Relaxed structures: Ta2SnO6

In Ta2SnO6, one Sn atom in 4 was replaced by Si, V or Nb. All runs used one cell of 36 atoms, in which the atoms and the lattice relaxed.

V substituting for Sn in Ta2SnO6 (C2/c), 1 in 4, spin-polarized, relaxed in HSE06:
36
Lattice="-0.2057 4.8608 5.5633 -0.2059 -4.8609 5.5634 8.6453 -2.4302 -0.1032" pbc="T T T"
O 7.33 -2.786 0.743
O 6.077 -0.184 1.729
O 1.198 0.384 1.808
O 4.772 -2.699 2.104
Sn -0.095 -1.08 2.731
Ta 5.606 -1.252 3.188
O 3.689 -0.271 3.249
O 2.36 -2.607 3.602
O 7.298 -1.981 3.593
O 2.316 2.261 3.623
O 5.949 -4.678 4.493
O 5.989 0.189 4.517
O 1.157 -0.377 4.556
O 4.676 -2.142 4.87
Ta 2.783 -1.206 4.95
O 4.648 2.729 4.868
Sn 8.427 -6.168 5.405
V 8.433 -1.748 5.393
Ta 5.466 1.261 5.943
O 3.537 -4.571 6.026
Ta 5.44 -3.643 5.961
O 3.557 0.297 6.03
O 7.064 -2.805 6.334
O 2.252 -2.253 6.402
O 2.227 2.625 6.383
O 5.87 -0.159 7.279
O 0.921 0.459 7.304
O 4.543 -2.713 7.66
Ta 2.612 1.192 7.701
Ta 2.643 -3.67 7.758
Sn 8.305 -3.499 8.168
Ta 5.353 -1.226 8.714
O 3.415 -0.282 8.781
O 7.002 -2.037 9.085
O 0.868 -0.359 10.157
Ta 2.527 -1.176 10.507

V substituting for Sn in Ta2SnO6 (C2/c), 1 in 4, spin-polarized, relaxed in PBEsol:
36
Lattice="-0.2117 4.8459 5.5435 -0.2103 -4.8468 5.5444 8.6423 -2.4244 -0.1109" pbc="T T T"
O 7.326 -2.755 0.774
O 6.103 -0.181 1.733
O 1.187 0.363 1.78
O 4.753 -2.694 2.104
Sn 8.516 -3.539 2.571
Ta 5.607 -1.268 3.195
O 3.693 -0.275 3.225
O 2.324 -2.596 3.575
O 7.315 -1.976 3.637
O 2.288 2.263 3.595
O 5.961 -4.671 4.485
O 5.985 0.199 4.494
O 1.144 -0.336 4.573
O 4.661 -2.136 4.863
Ta 2.783 -1.212 4.905
O 4.628 2.729 4.852
Sn 8.413 -6.113 5.377
V 8.427 -1.82 5.366
Ta 5.448 1.264 5.924
O 3.536 -4.549 5.989
Ta 5.433 -3.638 5.963
O 3.57 0.297 5.998
O 7.071 -2.761 6.273
O 2.232 -2.252 6.369
O 2.216 2.627 6.356
O 0.895 0.457 7.213
O 5.888 -0.149 7.258
O 4.531 -2.709 7.638
Ta 2.599 1.175 7.648
Ta 2.63 -3.67 7.716
Sn 8.317 -3.527 8.168
Ta 5.346 -1.226 8.689
O 3.415 -0.283 8.735
O 6.998 -2.048 9.068
O 0.851 -0.335 10.085
Ta 2.517 -1.164 10.454

V substituting for Sn in Ta2SnO6 (C2/c), 1 in 4, spin-polarized, relaxed in r2SCAN:
36
Lattice="-0.1901 4.8646 5.5492 -0.1889 -4.8646 5.5492 8.6341 -2.4333 -0.078" pbc="T T T"
O 7.331 -2.786 0.77
O 6.08 -0.202 1.713
O 1.192 0.382 1.802
O 4.774 -2.716 2.122
Sn 8.539 -3.525 2.633
Ta 5.613 -1.263 3.187
O 3.691 -0.284 3.243
O 2.361 -2.628 3.631
O 7.313 -1.983 3.61
O 2.313 2.242 3.655
O 5.959 -4.663 4.468
O 6.003 0.208 4.49
O 1.154 -0.374 4.559
O 4.688 -2.131 4.883
O 4.656 2.743 4.879
Ta 2.787 -1.207 4.953
Sn 8.433 -6.162 5.416
V 8.439 -1.735 5.403
Ta 5.479 1.263 5.931
O 3.546 -4.561 6.011
Ta 5.457 -3.643 5.955
O 3.569 0.31 6.015
O 7.09 -2.804 6.328
O 2.263 -2.235 6.426
O 2.235 2.645 6.407
O 5.894 -0.18 7.244
O 0.928 0.459 7.283
O 4.564 -2.729 7.664
Ta 2.626 1.184 7.698
Ta 2.657 -3.677 7.758
Sn 8.325 -3.514 8.184
Ta 5.377 -1.23 8.698
O 3.432 -0.298 8.759
O 7.029 -2.041 9.087
O 0.886 -0.357 10.128
Ta 2.55 -1.173 10.501

V substituting for Sn in Ta2SnO6 (C2/c), 1 in 4, spin-polarized, relaxed in r2SCAN+rVV10:
36
Lattice="-0.1632 4.8542 5.5151 -0.1614 -4.8539 5.5149 8.5814 -2.4287 -0.0371" pbc="T T T"
O 7.299 -2.78 0.801
O 6.06 -0.225 1.688
O 1.184 0.381 1.795
O 4.757 -2.729 2.137
Sn 8.499 -3.538 2.657
Ta 5.6 -1.265 3.18
O 3.682 -0.299 3.236
O 7.296 -1.977 3.619
O 2.355 -2.647 3.664
O 2.297 2.211 3.692
O 5.954 -4.629 4.424
O 6.001 0.23 4.446
O 1.156 -0.375 4.536
O 4.687 -2.11 4.883
O 4.653 2.752 4.876
Ta 2.785 -1.203 4.951
Sn 8.408 -6.131 5.422
V 8.414 -1.694 5.409
Ta 5.46 -3.633 5.932
Ta 5.481 1.262 5.905
O 3.548 -4.535 5.986
O 3.573 0.324 5.99
O 7.089 -2.799 6.323
O 2.268 -2.206 6.444
O 2.242 2.664 6.425
O 5.909 -0.205 7.181
O 0.947 0.46 7.246
O 4.574 -2.739 7.646
Ta 2.669 -3.672 7.741
Ta 2.64 1.177 7.678
Sn 8.313 -3.527 8.173
Ta 5.393 -1.23 8.655
O 3.45 -0.316 8.716
O 7.038 -2.037 9.068
O 0.918 -0.357 10.071
Ta 2.577 -1.168 10.465

Nb substituting for Sn in Ta2SnO6 (C2/c), 1 in 4, spin-polarized, relaxed in HSE06:
36
Lattice="-0.1974 4.8489 5.5654 -0.1957 -4.848 5.5648 8.7001 -2.4258 -0.0876" pbc="T T T"
O 7.376 -2.788 0.766
O 6.111 -0.171 1.747
O 1.205 0.373 1.809
O 4.801 -2.692 2.106
Sn 8.561 -3.529 2.551
Ta 5.628 -1.263 3.195
O 3.723 -0.259 3.257
O 2.386 -2.592 3.597
O 7.33 -1.987 3.55
O 2.322 2.261 3.618
O 5.987 -4.688 4.518
O 6.046 0.17 4.543
O 1.22 -0.312 4.644
O 4.711 -2.144 4.872
Ta 2.816 -1.213 4.933
O 4.676 2.702 4.876
Sn 8.489 -6.144 5.423
Nb 8.494 -1.588 5.406
O 3.559 -4.571 6.032
Ta 5.48 -3.632 5.99
Ta 5.498 1.243 5.952
O 3.628 0.282 6.057
O 7.088 -2.752 6.283
O 2.282 -2.259 6.401
O 2.257 2.591 6.373
O 5.945 -0.155 7.309
O 0.962 0.442 7.362
O 4.576 -2.701 7.672
Ta 2.66 1.167 7.709
Ta 2.663 -3.658 7.751
Sn -0.294 -1.096 8.351
Ta 5.414 -1.23 8.739
O 3.465 -0.286 8.8
O 7.062 -2.05 9.107
O 0.891 -0.368 10.16
Ta 2.57 -1.176 10.516

Nb substituting for Sn in Ta2SnO6 (C2/c), 1 in 4, spin-polarized, relaxed in PBEsol:
36
Lattice="-0.2213 4.8167 5.5678 -0.2212 -4.8159 5.5672 8.677 -2.4083 -0.1271" pbc="T T T"
O 7.345 -2.723 0.767
O 6.136 -0.143 1.783
O 1.196 0.336 1.774
O 4.746 -2.656 2.088
Sn 8.522 -3.577 2.442
Ta 5.607 -1.274 3.211
O 3.733 -0.236 3.242
O 2.317 -2.536 3.525
O 7.342 -1.988 3.585
O 2.266 2.279 3.552
O 5.972 -4.675 4.543
O 6.056 0.138 4.571
O 1.179 -0.233 4.673
O 4.619 2.671 4.85
O 4.651 -2.144 4.869
Ta 2.802 -1.212 4.877
Sn 8.434 -6.05 5.385
Nb 8.449 -1.625 5.372
Ta 5.448 1.239 5.95
O 3.552 -4.555 6.013
Ta 5.431 -3.619 6.015
O 3.612 0.265 6.041
O 7.068 -2.671 6.223
O 2.227 -2.267 6.337
O 2.169 2.542 6.303
O 5.932 -0.116 7.334
O 0.873 0.427 7.304
Ta 2.622 -3.637 7.709
O 4.519 -2.664 7.655
Ta 2.605 1.148 7.655
Sn -0.333 -1.158 8.428
Ta 5.359 -1.216 8.745
O 3.425 -0.266 8.78
O 7.007 -2.059 9.111
O 0.841 -0.322 10.129
Ta 2.516 -1.165 10.475

Nb substituting for Sn in Ta2SnO6 (C2/c), 1 in 4, spin-polarized, relaxed in r2SCAN:
36
Lattice="-0.1845 4.8491 5.5577 -0.1838 -4.8477 5.5565 8.6817 -2.4249 -0.069" pbc="T T T"
O 7.367 -2.778 0.787
O 6.116 -0.181 1.743
O 1.2 0.366 1.804
O 4.792 -2.701 2.122
Sn 8.542 -3.546 2.539
Ta 5.629 -1.275 3.199
O 3.729 -0.264 3.255
O 2.374 -2.599 3.611
O 7.346 -1.991 3.57
O 2.31 2.249 3.639
O 5.988 -4.675 4.503
O 6.069 0.176 4.534
O 1.213 -0.288 4.668
O 4.712 -2.134 4.889
Ta 2.817 -1.215 4.93
O 4.674 2.708 4.884
Sn 8.48 -6.127 5.433
Nb 8.488 -1.558 5.417
Ta 5.499 1.243 5.944
O 3.566 -4.564 6.021
Ta 5.488 -3.631 5.994
O 3.637 0.291 6.049
O 7.108 -2.736 6.267
O 2.286 -2.246 6.417
O 2.242 2.596 6.383
O 5.965 -0.167 7.288
O 0.949 0.44 7.35
O 4.586 -2.708 7.679
Ta 2.662 1.156 7.705
Ta 2.67 -3.659 7.753
Sn -0.273 -1.116 8.365
Ta 5.427 -1.229 8.731
O 3.472 -0.297 8.784
O 7.077 -2.054 9.116
O 0.901 -0.36 10.144
Ta 2.584 -1.172 10.516

Nb substituting for Sn in Ta2SnO6 (C2/c), 1 in 4, spin-polarized, relaxed in r2SCAN+rVV10:
36
Lattice="-0.1546 4.842 5.5197 -0.1542 -4.8405 5.5185 8.6218 -2.4211 -0.0239" pbc="T T T"
O 7.331 -2.774 0.817
O 6.094 -0.207 1.717
O 1.193 0.366 1.797
O 4.776 -2.721 2.141
Sn 8.508 -3.563 2.572
Ta 5.615 -1.28 3.193
O 3.717 -0.283 3.246
O 2.368 -2.625 3.648
O 7.329 -1.987 3.58
O 2.29 2.212 3.689
O 5.978 -4.638 4.451
O 6.064 0.201 4.485
O 1.207 -0.3 4.633
O 4.712 -2.112 4.891
Ta 2.812 -1.214 4.93
O 4.67 2.724 4.882
Sn 8.452 -6.1 5.44
Nb 8.456 -1.513 5.418
Ta 5.503 1.247 5.915
O 3.568 -4.534 5.993
Ta 5.49 -3.626 5.968
O 3.633 0.307 6.017
O 7.11 -2.739 6.269
O 2.291 -2.214 6.441
O 2.256 2.626 6.408
O 5.979 -0.198 7.212
O 0.964 0.447 7.304
Ta 2.684 -3.655 7.74
O 4.597 -2.723 7.661
Ta 2.675 1.15 7.679
Sn 8.385 -3.552 8.273
Ta 5.441 -1.228 8.68
O 3.487 -0.319 8.734
O 7.083 -2.049 9.092
O 0.937 -0.358 10.081
Ta 2.613 -1.163 10.476
